Relaxed structures: In5Ga3Te4Se4

Hydrostatic pressure was applied to In5Ga3Te4Se4. The atoms and the lattice relaxed at each pressure.

In5Ga3Te4Se4 (P3m1), relaxed in HSE06+D3 (VASP):
{"group": "P3m1", "cell": {"a": 4.071, "c": 34.654}, "sites": [["Ga", "1b", "1/3", "2/3", 0.1722], ["Ga", "1b", "1/3", "2/3", 0.6567], ["Ga", "1c", "2/3", "1/3", 0.4207], ["In", "1b", "1/3", "2/3", 0.0966], ["In", "1b", "1/3", "2/3", 0.581], ["In", "1c", "2/3", "1/3", 0.3451], ["In", "1c", "2/3", "1/3", 0.8283], ["In", "1c", "2/3", "1/3", 0.9086], ["Se", "1b", "1/3", "2/3", 0.4501], ["Se", "1b", "1/3", "2/3", 0.7929], ["Se", "1c", "2/3", "1/3", 0.2017], ["Se", "1c", "2/3", "1/3", 0.5458], ["Te", "1b", "1/3", "2/3", 0.302], ["Te", "1b", "1/3", "2/3", 0.9518], ["Te", "1c", "2/3", "1/3", 0.0535], ["Te", "1c", "2/3", "1/3", 0.693]]}

In5Ga3Te4Se4 (P3m1), at 2 GPa, relaxed in HSE06+D3 (VASP):
{"group": "P3m1", "cell": {"a": 4.009, "c": 33.133}, "sites": [["Ga", "1b", "1/3", "2/3", 0.1744], ["Ga", "1b", "1/3", "2/3", 0.6577], ["Ga", "1c", "2/3", "1/3", 0.4222], ["In", "1b", "1/3", "2/3", 0.0961], ["In", "1b", "1/3", "2/3", 0.5794], ["In", "1c", "2/3", "1/3", 0.3439], ["In", "1c", "2/3", "1/3", 0.8267], ["In", "1c", "2/3", "1/3", 0.9097], ["Se", "1b", "1/3", "2/3", 0.4531], ["Se", "1b", "1/3", "2/3", 0.7891], ["Se", "1c", "2/3", "1/3", 0.2054], ["Se", "1c", "2/3", "1/3", 0.5421], ["Te", "1b", "1/3", "2/3", 0.2983], ["Te", "1b", "1/3", "2/3", 0.9554], ["Te", "1c", "2/3", "1/3", 0.0503], ["Te", "1c", "2/3", "1/3", 0.696]]}

In5Ga3Te4Se4 (P3m1), at 2 GPa, relaxed in rev-vdW-DF2 (VASP):
{"group": "P3m1", "cell": {"a": 4.034, "c": 32.985}, "sites": [["Ga", "1b", "1/3", "2/3", 0.1751], ["Ga", "1b", "1/3", "2/3", 0.6579], ["Ga", "1c", "2/3", "1/3", 0.4226], ["In", "1b", "1/3", "2/3", 0.0961], ["In", "1b", "1/3", "2/3", 0.579], ["In", "1c", "2/3", "1/3", 0.3437], ["In", "1c", "2/3", "1/3", 0.8262], ["In", "1c", "2/3", "1/3", 0.91], ["Se", "1b", "1/3", "2/3", 0.4545], ["Se", "1b", "1/3", "2/3", 0.7872], ["Se", "1c", "2/3", "1/3", 0.2071], ["Se", "1c", "2/3", "1/3", 0.5403], ["Te", "1b", "1/3", "2/3", 0.2968], ["Te", "1b", "1/3", "2/3", 0.9571], ["Te", "1c", "2/3", "1/3", 0.049], ["Te", "1c", "2/3", "1/3", 0.6972]]}

In5Ga3Te4Se4 (P3m1), at 2 GPa, relaxed in r2SCAN+D3(BJ) (VASP):
{"group": "P3m1", "cell": {"a": 4.008, "c": 33.101}, "sites": [["Ga", "1b", "1/3", "2/3", 0.1748], ["Ga", "1b", "1/3", "2/3", 0.6573], ["Ga", "1c", "2/3", "1/3", 0.4226], ["In", "1b", "1/3", "2/3", 0.0968], ["In", "1b", "1/3", "2/3", 0.5793], ["In", "1c", "2/3", "1/3", 0.3446], ["In", "1c", "2/3", "1/3", 0.8262], ["In", "1c", "2/3", "1/3", 0.9092], ["Se", "1b", "1/3", "2/3", 0.4536], ["Se", "1b", "1/3", "2/3", 0.7882], ["Se", "1c", "2/3", "1/3", 0.2059], ["Se", "1c", "2/3", "1/3", 0.5415], ["Te", "1b", "1/3", "2/3", 0.2986], ["Te", "1b", "1/3", "2/3", 0.9553], ["Te", "1c", "2/3", "1/3", 0.0506], ["Te", "1c", "2/3", "1/3", 0.6957]]}

In5Ga3Te4Se4 (P3m1), at 4 GPa, relaxed in HSE06+D3 (VASP):
{"group": "P3m1", "cell": {"a": 3.953, "c": 32.476}, "sites": [["Ga", "1b", "1/3", "2/3", 0.1751], ["Ga", "1b", "1/3", "2/3", 0.6581], ["Ga", "1c", "2/3", "1/3", 0.4228], ["In", "1b", "1/3", "2/3", 0.096], ["In", "1b", "1/3", "2/3", 0.579], ["In", "1c", "2/3", "1/3", 0.3437], ["In", "1c", "2/3", "1/3", 0.8262], ["In", "1c", "2/3", "1/3", 0.91], ["Se", "1b", "1/3", "2/3", 0.4546], ["Se", "1b", "1/3", "2/3", 0.7872], ["Se", "1c", "2/3", "1/3", 0.207], ["Se", "1c", "2/3", "1/3", 0.5403], ["Te", "1b", "1/3", "2/3", 0.2966], ["Te", "1b", "1/3", "2/3", 0.9572], ["Te", "1c", "2/3", "1/3", 0.0487], ["Te", "1c", "2/3", "1/3", 0.6975]]}

In5Ga3Te4Se4 (P3m1), at 4 GPa, relaxed in rev-vdW-DF2 (VASP):
{"group": "P3m1", "cell": {"a": 3.97, "c": 32.489}, "sites": [["Ga", "1b", "1/3", "2/3", 0.1754], ["Ga", "1b", "1/3", "2/3", 0.6581], ["Ga", "1c", "2/3", "1/3", 0.4229], ["In", "1b", "1/3", "2/3", 0.0962], ["In", "1b", "1/3", "2/3", 0.5789], ["In", "1c", "2/3", "1/3", 0.3437], ["In", "1c", "2/3", "1/3", 0.826], ["In", "1c", "2/3", "1/3", 0.9101], ["Se", "1b", "1/3", "2/3", 0.4558], ["Se", "1b", "1/3", "2/3", 0.7856], ["Se", "1c", "2/3", "1/3", 0.2085], ["Se", "1c", "2/3", "1/3", 0.5389], ["Te", "1b", "1/3", "2/3", 0.2954], ["Te", "1b", "1/3", "2/3", 0.9585], ["Te", "1c", "2/3", "1/3", 0.0477], ["Te", "1c", "2/3", "1/3", 0.6983]]}

In5Ga3Te4Se4 (P3m1), at 4 GPa, relaxed in r2SCAN+D3(BJ) (VASP):
{"group": "P3m1", "cell": {"a": 3.954, "c": 32.521}, "sites": [["Ga", "1b", "1/3", "2/3", 0.1753], ["Ga", "1b", "1/3", "2/3", 0.6576], ["Ga", "1c", "2/3", "1/3", 0.4229], ["In", "1b", "1/3", "2/3", 0.0966], ["In", "1b", "1/3", "2/3", 0.579], ["In", "1c", "2/3", "1/3", 0.3443], ["In", "1c", "2/3", "1/3", 0.826], ["In", "1c", "2/3", "1/3", 0.9095], ["Se", "1b", "1/3", "2/3", 0.4547], ["Se", "1b", "1/3", "2/3", 0.7867], ["Se", "1c", "2/3", "1/3", 0.2072], ["Se", "1c", "2/3", "1/3", 0.54], ["Te", "1b", "1/3", "2/3", 0.297], ["Te", "1b", "1/3", "2/3", 0.957], ["Te", "1c", "2/3", "1/3", 0.0491], ["Te", "1c", "2/3", "1/3", 0.6969]]}

In5Ga3Te4Se4 (P3m1), at 6 GPa, relaxed in HSE06+D3 (VASP):
{"group": "P3m1", "cell": {"a": 3.906, "c": 32.047}, "sites": [["Ga", "1b", "1/3", "2/3", 0.1754], ["Ga", "1b", "1/3", "2/3", 0.6583], ["Ga", "1c", "2/3", "1/3", 0.4232], ["In", "1b", "1/3", "2/3", 0.0959], ["In", "1b", "1/3", "2/3", 0.5788], ["In", "1c", "2/3", "1/3", 0.3436], ["In", "1c", "2/3", "1/3", 0.8259], ["In", "1c", "2/3", "1/3", 0.9102], ["Se", "1b", "1/3", "2/3", 0.4556], ["Se", "1b", "1/3", "2/3", 0.7859], ["Se", "1c", "2/3", "1/3", 0.2081], ["Se", "1c", "2/3", "1/3", 0.5391], ["Te", "1b", "1/3", "2/3", 0.2955], ["Te", "1b", "1/3", "2/3", 0.9585], ["Te", "1c", "2/3", "1/3", 0.0475], ["Te", "1c", "2/3", "1/3", 0.6985]]}

In5Ga3Te4Se4 (P3m1), at 6 GPa, relaxed in rev-vdW-DF2 (VASP):
{"group": "P3m1", "cell": {"a": 3.917, "c": 32.136}, "sites": [["Ga", "1b", "1/3", "2/3", 0.1757], ["Ga", "1b", "1/3", "2/3", 0.6582], ["Ga", "1c", "2/3", "1/3", 0.4232], ["In", "1b", "1/3", "2/3", 0.0962], ["In", "1b", "1/3", "2/3", 0.5788], ["In", "1c", "2/3", "1/3", 0.3438], ["In", "1c", "2/3", "1/3", 0.8258], ["In", "1c", "2/3", "1/3", 0.91], ["Se", "1b", "1/3", "2/3", 0.4567], ["Se", "1b", "1/3", "2/3", 0.7845], ["Se", "1c", "2/3", "1/3", 0.2094], ["Se", "1c", "2/3", "1/3", 0.5379], ["Te", "1b", "1/3", "2/3", 0.2946], ["Te", "1b", "1/3", "2/3", 0.9595], ["Te", "1c", "2/3", "1/3", 0.0467], ["Te", "1c", "2/3", "1/3", 0.6991]]}

In5Ga3Te4Se4 (P3m1), at 6 GPa, relaxed in r2SCAN+D3(BJ) (VASP):
{"group": "P3m1", "cell": {"a": 3.907, "c": 32.136}, "sites": [["Ga", "1b", "1/3", "2/3", 0.1756], ["Ga", "1b", "1/3", "2/3", 0.6577], ["Ga", "1c", "2/3", "1/3", 0.4232], ["In", "1b", "1/3", "2/3", 0.0967], ["In", "1b", "1/3", "2/3", 0.5788], ["In", "1c", "2/3", "1/3", 0.3443], ["In", "1c", "2/3", "1/3", 0.8258], ["In", "1c", "2/3", "1/3", 0.9096], ["Se", "1b", "1/3", "2/3", 0.4556], ["Se", "1b", "1/3", "2/3", 0.7856], ["Se", "1c", "2/3", "1/3", 0.2081], ["Se", "1c", "2/3", "1/3", 0.539], ["Te", "1b", "1/3", "2/3", 0.296], ["Te", "1b", "1/3", "2/3", 0.9581], ["Te", "1c", "2/3", "1/3", 0.0481], ["Te", "1c", "2/3", "1/3", 0.6977]]}
